Relaxed structures: CaF2

The crystal structure of CaF2 was changed from fluorite to rutile, Immm, Pnnm or Pnma. The composition was held, and the atoms and the lattice relaxed within each structure's symmetry.

CaF2 (Fm-3m), started as fluorite, relaxed in MS-PBEl (VASP):
{"group": "Fm-3m", "cell": {"a": 5.544}, "sites": [["Ca", "4a", 0, 0, 0], ["F", "8c", 0.25, 0.25, 0.25]]}

CaF2 (Fm-3m), started as fluorite, relaxed in PBEsol+D3 (SIESTA):
{"group": "Fm-3m", "cell": {"a": 5.395}, "sites": [["Ca", "4a", 0, 0, 0], ["F", "8c", 0.25, 0.25, 0.25]]}

CaF2 (P42/mnm), relaxed in LDA (GPAW):
{"group": "P4_2/mnm", "cell": {"a": 5.049, "c": 3.497}, "sites": [["Ca", "2a", 0, 0, 0], ["F", "4f", 0.1922, 0.8078, 0.5]]}

CaF2 (P42/mnm), relaxed in MS-PBEl (VASP):
{"group": "P4_2/mnm", "cell": {"a": 5.278, "c": 3.621}, "sites": [["Ca", "2a", 0, 0, 0], ["F", "4f", 0.1925, 0.8075, 0.5]]}

CaF2 (P42/mnm), relaxed in PBEsol+D3 (SIESTA):
{"group": "P4_2/mnm", "cell": {"a": 5.094, "c": 3.564}, "sites": [["Ca", "2a", 0, 0, 0], ["F", "4f", 0.191, 0.809, 0.5]]}

CaF2 (Pnnm), relaxed in r2SCAN (VASP):
{"group": "Pnnm", "cell": {"a": 5.169, "b": 5.183, "c": 3.575}, "sites": [["Ca", "2a", 0, 0, 0], ["F", "4g", 0.1876, 0.8029, 0.5]]}

CaF2 (Pnnm), relaxed in LDA (GPAW):
{"group": "Pnnm", "cell": {"a": 4.996, "b": 5.092, "c": 3.5}, "sites": [["Ca", "2a", 0, 0, 0], ["F", "4g", 0.184, 0.8001, 0.5]]}

CaF2 (Pnnm), relaxed in MS-PBEl (VASP):
{"group": "Pnnm", "cell": {"a": 5.276, "b": 5.282, "c": 3.621}, "sites": [["Ca", "2a", 0, 0, 0], ["F", "4g", 0.1944, 0.8093, 0.5]]}

CaF2 (Pnnm), relaxed in PBEsol+D3 (SIESTA):
{"group": "Pnnm", "cell": {"a": 5.049, "b": 5.131, "c": 3.564}, "sites": [["Ca", "2a", 0, 0, 0], ["F", "4g", 0.1832, 0.8016, 0.5]]}

CaF2 (Pnma), relaxed in LDA (GPAW):
{"group": "Pnma", "cell": {"a": 5.787, "b": 3.47, "c": 6.836}, "sites": [["Ca", "4c", 0.2489, 0.25, 0.8861], ["F", "4c", 0.0239, 0.75, 0.6668], ["F", "4c", 0.1432, 0.75, 0.0725]]}

CaF2 (Pnma), relaxed in MS-PBEl (VASP):
{"group": "Pnma", "cell": {"a": 6.043, "b": 3.654, "c": 7.131}, "sites": [["Ca", "4c", 0.2494, 0.75, 0.3927], ["F", "4c", 0.0156, 0.75, 0.6611], ["F", "4c", 0.1418, 0.75, 0.0768]]}

CaF2 (Pnma), relaxed in PBEsol+D3 (SIESTA):
{"group": "Pnma", "cell": {"a": 5.859, "b": 3.521, "c": 6.921}, "sites": [["Ca", "4c", 0.2488, 0.25, 0.8871], ["F", "4c", 0.0233, 0.75, 0.6663], ["F", "4c", 0.1431, 0.75, 0.0731]]}
